Relaxed structures: Zn5SeTe4

In Zn5SeTe4, every Zn atom was replaced by Cd or Hg. Each began in the structure of Zn5SeTe4, and the atoms and the lattice relaxed within its symmetry.

Zn5SeTe4 (R3m), relaxed in r2SCAN:
{"group": "R3m", "cell": {"a": 4.266, "c": 52.134}, "sites": [["Se", "3a", 0, 0, 0.3502], ["Te", "3a", 0, 0, 0.1492], ["Te", "3a", 0, 0, 0.5507], ["Te", "3a", 0, 0, 0.7477], ["Te", "3a", 0, 0, 0.9522], ["Zn", "3a", 0, 0, 0.0985], ["Zn", "3a", 0, 0, 0.3031], ["Zn", "3a", 0, 0, 0.5], ["Zn", "3a", 0, 0, 0.6969], ["Zn", "3a", 0, 0, 0.9016]]}

Zn5SeTe4 (R3m), relaxed in r2SCAN+D3(BJ)-ATM:
{"group": "R3m", "cell": {"a": 4.246, "c": 51.9}, "sites": [["Se", "3a", 0, 0, 0.3503], ["Te", "3a", 0, 0, 0.1491], ["Te", "3a", 0, 0, 0.5507], ["Te", "3a", 0, 0, 0.7477], ["Te", "3a", 0, 0, 0.9522], ["Zn", "3a", 0, 0, 0.0985], ["Zn", "3a", 0, 0, 0.3031], ["Zn", "3a", 0, 0, 0.5], ["Zn", "3a", 0, 0, 0.6969], ["Zn", "3a", 0, 0, 0.9016]]}

Cd5SeTe4 (R3m), relaxed in r2SCAN:
{"group": "R3m", "cell": {"a": 4.58, "c": 56.034}, "sites": [["Cd", "3a", 0, 0, 0.0985], ["Cd", "3a", 0, 0, 0.3031], ["Cd", "3a", 0, 0, 0.5], ["Cd", "3a", 0, 0, 0.6968], ["Cd", "3a", 0, 0, 0.9016], ["Se", "3a", 0, 0, 0.3506], ["Te", "3a", 0, 0, 0.149], ["Te", "3a", 0, 0, 0.5506], ["Te", "3a", 0, 0, 0.7475], ["Te", "3a", 0, 0, 0.9522]]}

Cd5SeTe4 (R3m), relaxed in r2SCAN+D3(BJ)-ATM:
{"group": "R3m", "cell": {"a": 4.558, "c": 55.767}, "sites": [["Cd", "3a", 0, 0, 0.0984], ["Cd", "3a", 0, 0, 0.3032], ["Cd", "3a", 0, 0, 0.5], ["Cd", "3a", 0, 0, 0.6969], ["Cd", "3a", 0, 0, 0.9015], ["Se", "3a", 0, 0, 0.6494], ["Te", "3a", 0, 0, 0.0478], ["Te", "3a", 0, 0, 0.2525], ["Te", "3a", 0, 0, 0.4494], ["Te", "3a", 0, 0, 0.851]]}

Hg5SeTe4 (R3m), relaxed in r2SCAN:
{"group": "R3m", "cell": {"a": 4.598, "c": 56.197}, "sites": [["Hg", "3a", 0, 0, 0.0987], ["Hg", "3a", 0, 0, 0.3027], ["Hg", "3a", 0, 0, 0.5001], ["Hg", "3a", 0, 0, 0.697], ["Hg", "3a", 0, 0, 0.9016], ["Se", "3a", 0, 0, 0.3504], ["Te", "3a", 0, 0, 0.1491], ["Te", "3a", 0, 0, 0.5506], ["Te", "3a", 0, 0, 0.7478], ["Te", "3a", 0, 0, 0.952]]}

Hg5SeTe4 (R3m), relaxed in r2SCAN+D3(BJ)-ATM:
{"group": "R3m", "cell": {"a": 4.576, "c": 55.936}, "sites": [["Hg", "3a", 0, 0, 0.0984], ["Hg", "3a", 0, 0, 0.3031], ["Hg", "3a", 0, 0, 0.4999], ["Hg", "3a", 0, 0, 0.6973], ["Hg", "3a", 0, 0, 0.9014], ["Se", "3a", 0, 0, 0.6495], ["Te", "3a", 0, 0, 0.048], ["Te", "3a", 0, 0, 0.2523], ["Te", "3a", 0, 0, 0.4494], ["Te", "3a", 0, 0, 0.8509]]}
